Computed properties of Cr12Sn3Si (Fm-3)

This crystal was modelled from Cr3Si (Pm-3n) by replacing 75% of the Si by Sn in an ordered pattern. Relaxed with r2SCAN (VASP) in place of r2SCAN (our DFT code), this cell has a mean distance to the nearest neighbour of 2.28 Å in place of 2.32 Å, so its geometry is uncertain.

How was it computed?
Our DFT code relaxed the cell in r2SCAN, with our DFT code's soft PAW datasets, plane waves to 500 eV, Gaussian smearing of 0.1 eV. A copy was also relaxed with the hybrid HSE06 (our DFT code), PBEsol (our DFT code) and the machine-learned potential MACE-MPA-0.

Computing times, on virtual CPUs of a shared AMD EPYC server
Method | k-points | One run
r2SCAN (our DFT code) | 7×7×7 | 77 s on 1 CPU
r2SCAN (VASP) | 7×7×7 | not given
PBEsol (our DFT code) | 7×7×7 | 42 s on 1 CPU
OFR2 (VASP) | 7×7×7 | not given
r2SCAN+rVV10 (our DFT code) | 7×7×7 | 57 s on 1 CPU
HSE06 (our DFT code) | 7×7×7 | 59 s on 16 CPUs
HISS (our DFT code) | 7×7×7 | 97 s on 16 CPUs
MACE-MPA-0 | n/a | under 1 s on 1 CPU
PBEsol+DMFT (w2dynamics) | 6×6×6 | not given
One run is the wall time to compute the 16-atom cell from scratch, at fixed geometry with those k-points, plus any analysis of its bands, orbitals and charges, which differs between methods. DMFT's k-points and times are for primitive cells, which can have fewer atoms, and one run covers its bands and all the iterations of its loop.

The properties listed below are for a state with no moment on Cr. HSE06 tends to make a metal's bands too wide and its moments too large, so a GGA is often nearer to measurement. The density of states is a broadened average over interpolated bands, and can be 20% or more from the value at the Fermi level itself.

What does the calculation predict?
Property | r2SCAN | HSE06 | PBEsol | MACE-MPA-0
Formation energy (eV/atom) | 0.332 | 0.968 | 0.070 | 0.152
Volume per atom (Å³) | 12.94 | 12.65 | 12.77 | 13.14
Bulk modulus (GPa) | n/a | n/a | 217 | 170
Density of states within 0.4 eV of E_F (states/eV per atom) | 0.85 | 0.61 | 0.89 | n/a
Shear modulus (GPa) | n/a | n/a | 108 | 65
Debye temperature from elasticity (K) | n/a | n/a | 515 | 405

It has no band gap in r2SCAN, and the states at the Fermi level are mainly Cr d. It has none in HSE06 or HISS either. Dynamical mean-field theory (PBEsol+DMFT in w2dynamics; U = 4.5 eV and J = 0.7 eV on Cr d) describes the paramagnet at 600 K. Such results depend on U and J. The paramagnet is a Fermi liquid. It has a mass enhancement of 1.4 and no large unscreened d moment.

What is known of its stability?
At 0 K, PBEsol finds no imaginary vibration at the zone centre. In r2SCAN it is unstable against its elements.

Where are the atoms?
Cubic, Fm-3 (No. 202), with a = 9.391 Å
Sn 8c (1/4, 1/4, 1/4), 4a (0, 0, 0)
Si 4b (0, 0, 1/2)
Cr 48h (0, 0.260, 0.118)